Tetragonal Mg9InAl2 from first principles

Mg9InAl2 was derived from Mg9InGa2 (P4/mmm) by replacing Ga by Al.

How was it computed?
r2SCAN: meta-GGA DFT (VASP), gave the structure
HSE06: hybrid DFT (VASP), at the r2SCAN geometry
PBEsol: plane-wave DFT (VASP), relaxed for itself
SevenNet-0: machine-learned potential, relaxed for itself

Computing times, on virtual CPUs of a shared Intel Xeon server
Method | k-points | One run
r2SCAN (VASP) | 8×8×3 | not given
r2SCAN (GPAW) | 8×8×3 | 5.1 min on 8 CPUs
PBEsol (VASP) | 8×8×3 | not given
r2SCAN+rVV10 (VASP) | 8×8×3 | not given
HSE06 (VASP) | 8×8×4 | not given
SevenNet-0 | n/a | under 1 s on 1 CPU
One run is the wall time to compute the 12-atom cell from scratch, at fixed geometry with those k-points, plus any analysis of its bands, orbitals and charges, which differs between methods. HSE06 (VASP) takes its exact exchange from every second k-point along each axis.

HSE06 tends to make a metal's bands too wide and its moments too large, so a GGA is often nearer to measurement. The density of states is a broadened average over interpolated bands, and can be 20% or more from the value at the Fermi level itself.

Where are the atoms?
The crystal is tetragonal (P4/mmm). Its primitive cell in extended XYZ format, in Å:
12
Lattice="4.3791 0 0 0 4.3791 0 0 0 13.2048" pbc="T T T"
Mg 0 0 0
Mg 0 2.19 6.602
Mg 2.19 0 6.602
Mg 0 0 4.437
Mg 0 0 8.768
Mg 0 2.19 2.284
Mg 0 2.19 10.921
Mg 2.19 0 2.284
Mg 2.19 0 10.921
Al 2.19 2.19 4.429
Al 2.19 2.19 8.776
In 2.19 2.19 0

What does the calculation predict?
Property | r2SCAN | HSE06 | PBEsol | SevenNet-0
Formation energy (eV/atom) | −0.025 | n/a | −0.026 | −0.022
Volume per atom (Å³) | 21.10 | n/a | 21.13 | 21.57
Bulk modulus (GPa) | n/a | n/a | 45 | 41
Density of states within 0.4 eV of E_F (states/eV per atom) | 0.39 | 0.35 | 0.42 | n/a
Highest phonon at Γ (cm⁻¹) | n/a | n/a | 262 | 224

It has no band gap in r2SCAN. It has none in HSE06 either.

What is known of its stability?
At 0 K, PBEsol finds no imaginary vibration at the zone centre.